Crystal record: ScNi2P2 (P-3m1)

The starting structure is a calculated one from the Alexandria database (agm002232534).

Method
Structure relaxed by r2SCAN in our DFT code. Relaxed separately: the hybrid HSE06 (our DFT code).

Computing times, on virtual CPUs of a shared AMD EPYC server
Method | k-points | One run
r2SCAN (our DFT code) | 12×12×7 | 33 s on 1 CPU
r2SCAN+rVV10 (our DFT code) | 12×12×7 | 24 s on 1 CPU
r2SCAN-L (VASP) | 12×12×7 | not given
HISS (our DFT code) | 10×10×6 | 42 s on 4 CPUs
HSE06 (our DFT code) | 10×10×6 | 39 s on 4 CPUs
One run is the wall time to compute the 5-atom cell from scratch, at fixed geometry with those k-points, plus any analysis of its bands, orbitals and charges, which differs between methods.

The properties listed below are for a state with no moment on Ni. The formation energy's elemental references include orthorhombic P. The plasma energy is the unscreened one, from the bands' slopes on the Fermi surface, which was sampled on a fine grid of its own, and not on the k-mesh. It is not the plasmon's energy, which is shifted by transitions between bands. Among metals that have been measured, Drude fits to optical data mostly come within 10% of such values for simple and noble metals. They are up to about 40% lower for transition metals and their compounds, and lower still for strongly correlated ones. The mean over directions is a root mean square. The resistivity is only the part that phonons cause in a perfect, ordered crystal, by the Boltzmann equation with harmonic phonons and no thermal expansion. In tests, half of 74 compounds measured 1.1 to 2 times r2SCAN's value, or 1.2 to 2.1 times PBEsol's, in part from their defects. A quarter measured more, carbides often several times as much, and a few about a third less than was computed. The mean over directions is the inverse of the mean conductivity, and is near a polycrystal's value. HSE06 tends to make a metal's bands too wide and its moments too large, so a GGA is often nearer to measurement.

Properties
Formation energy (eV/atom): r2SCAN gives −0.991, HSE06 gives −0.936
Volume per atom (Å³): r2SCAN gives 14.33, HSE06 gives 14.22
Resistivity from phonons at 300 K (mean over directions), in μΩ cm: r2SCAN gives 30.5
Drude plasma energy (mean over directions), in eV: r2SCAN gives 4.56

It has no band gap in r2SCAN, and the states at the Fermi level are mainly Ni d, P p and Sc d. It has none in HISS or HSE06 either.

Stability
At 0 K, r2SCAN finds no imaginary vibration in a supercell of 160 atoms.

Structure
{"space_group": "P-3m1 (No. 164)", "abc_angstrom": [3.705, 3.705, 6.026], "angles": [90, 90, 120], "sites": [["P", "2d", 0.6667, 0.3333, 0.2679], ["Sc", "1a", 0, 0, 0], ["Ni", "2d", 0.3333, 0.6667, 0.3648]]}